Relaxed structures: SrCa2F6

One point defect at a time was put into SrCa2F6: F vacancy (10-fold site); Sr vacancy. The perfect cell has 36 atoms. Its lattice was held, and the atoms relaxed.

A neutral F vacancy (10-fold site) in SrCa2F6 (I4/mmm), 36-atom cell, spin-polarized, relaxed in r2SCAN:
35
Lattice="0 -7.8449 0 7.8449 0 0 -1.9612 -1.9612 8.3757" pbc="T T T"
Sr 0 -3.926 0.009
Sr 3.92 -3.925 0.013
F 1.96 -7.843 1.485
F 5.885 -7.84 1.491
F 0.006 -5.887 1.502
F 3.917 -5.888 1.523
F 1.96 -3.924 1.507
F 5.884 -3.927 1.526
F 0.003 -1.958 1.488
F 3.92 -1.958 1.486
Ca 1.953 -1.959 2.832
Ca 5.892 -1.961 2.832
Ca 1.958 -5.885 2.854
Ca 5.885 -5.884 2.854
F 5.884 -7.854 4.179
F 1.961 -7.849 4.178
F -0.002 -5.885 4.194
F 3.925 -5.884 4.25
F 1.959 -3.918 4.185
F 5.886 -3.913 4.192
F 0.002 -1.96 4.185
F 3.92 -1.961 4.162
Ca 3.923 -7.882 5.506
Ca 0 -7.841 5.529
Ca 0 -3.926 5.532
Ca 3.922 -3.884 5.508
F 1.966 -7.833 6.874
F 5.88 -7.833 6.869
F 0.001 -5.884 6.891
F 1.969 -3.935 6.876
F 5.876 -3.935 6.877
F 0.001 -1.961 6.879
F 3.922 -1.959 6.863
Sr 1.966 -9.804 8.374
Sr 5.879 -9.803 8.37

A neutral F vacancy (10-fold site) in SrCa2F6 (I4/mmm), 36-atom cell, spin-polarized, relaxed in PBE:
35
Lattice="0 -7.9469 0 7.9469 0 0 -1.9867 -1.9867 8.4747" pbc="T T T"
Sr 0.001 -3.978 0.011
Sr 3.97 -3.977 0.016
F 1.985 -7.942 1.493
F 5.962 -7.944 1.503
F 0.003 -5.965 1.513
F 3.97 -5.965 1.542
F 1.985 -3.979 1.521
F 5.962 -3.976 1.538
F 0.005 -1.982 1.499
F 3.968 -1.982 1.496
Ca 1.984 -5.962 2.887
Ca 5.964 -5.96 2.886
Ca 1.977 -1.984 2.861
Ca 5.97 -1.986 2.86
F 1.984 -7.956 4.225
F 5.962 -7.952 4.226
F 0.002 -5.961 4.244
F 1.984 -3.963 4.233
F 5.963 -3.967 4.24
F -0.002 -1.986 4.235
F 3.975 -1.986 4.209
F 3.971 -5.96 4.319
Ca 3.974 -7.989 5.57
Ca 0 -7.942 5.597
Ca 0 -3.979 5.601
Ca 3.973 -3.932 5.574
F 1.999 -7.928 6.96
F 5.948 -7.929 6.954
F 0.001 -5.964 6.981
F 1.999 -3.994 6.961
F 5.948 -3.992 6.963
F 0.002 -1.985 6.968
F 3.972 -1.985 6.95
Sr 1.993 -9.931 8.473
Sr 5.954 -9.93 8.468

A neutral Sr vacancy in SrCa2F6 (I4/mmm), 36-atom cell, spin-polarized, relaxed in r2SCAN:
{"group": "C2/m", "cell": {"a": 11.094, "b": 11.094, "c": 8.823, "beta": 108.32}, "sites": [["Ca", "4i", 0.1638, 0, 0.662], ["Ca", "4i", 0.1657, 0.5, 0.6578], ["Ca", "8j", 0.0852, 0.2485, 0.34], ["F", "4h", 0, 0.125, 0.5], ["F", "4h", 0, 0.3745, 0.5], ["F", "8j", 0.0801, 0.3751, 0.8207], ["F", "8j", 0.0809, 0.1283, 0.8127], ["F", "8j", 0.1693, 0.375, 0.1773], ["F", "8j", 0.1764, 0.1281, 0.1895], ["F", "8j", 0.2493, 0.3749, 0.4957], ["Sr", "2b", 0, 0.5, 0], ["Sr", "4e", 0.25, 0.25, 0]]}

A neutral Sr vacancy in SrCa2F6 (I4/mmm), 36-atom cell, spin-polarized, relaxed in PBE:
{"group": "C2/m", "cell": {"a": 11.239, "b": 11.239, "c": 8.928, "beta": 108.34}, "sites": [["Ca", "4i", 0.1647, 0, 0.6639], ["Ca", "4i", 0.1662, 0.5, 0.6586], ["Ca", "8j", 0.0852, 0.2485, 0.339], ["F", "4h", 0, 0.125, 0.5], ["F", "4h", 0, 0.3744, 0.5], ["F", "8j", 0.0798, 0.3756, 0.822], ["F", "8j", 0.082, 0.1302, 0.8098], ["F", "8j", 0.1685, 0.3756, 0.1758], ["F", "8j", 0.1787, 0.1301, 0.1912], ["F", "8j", 0.2492, 0.3749, 0.4946], ["Sr", "2b", 0, 0.5, 0], ["Sr", "4e", 0.25, 0.25, 0]]}
